Relaxed structures: Mn2GaB

In Mn2GaB, every Ga atom was replaced by Al, Si or Ge. Each began in the structure of Mn2GaB, and the atoms and the lattice relaxed within its symmetry.

Mn2GaB (Pmn21), spin-polarized, relaxed in PBEsol (VASP):
{"group": "Pmn2_1", "cell": {"a": 2.849, "b": 6.452, "c": 4.75}, "sites": [["B", "2a", 0, 0.6747, 0.695], ["Ga", "2a", 0, 0.1945, 0.8499], ["Mn", "2a", 0, 0.1296, 0.3551], ["Mn", "2a", 0, 0.5372, 0.1]]}

Mn2SiB (Pmn21), held on the lattice of Mn2GaB, spin-polarized, relaxed in PBEsol (VASP):
{"group": "Pmn2_1", "cell": {"a": 2.849, "b": 6.452, "c": 4.75}, "sites": [["B", "2a", 0, 0.6807, 0.6943], ["Mn", "2a", 0, 0.1126, 0.3519], ["Mn", "2a", 0, 0.5419, 0.1004], ["Si", "2a", 0, 0.2068, 0.8534]]}
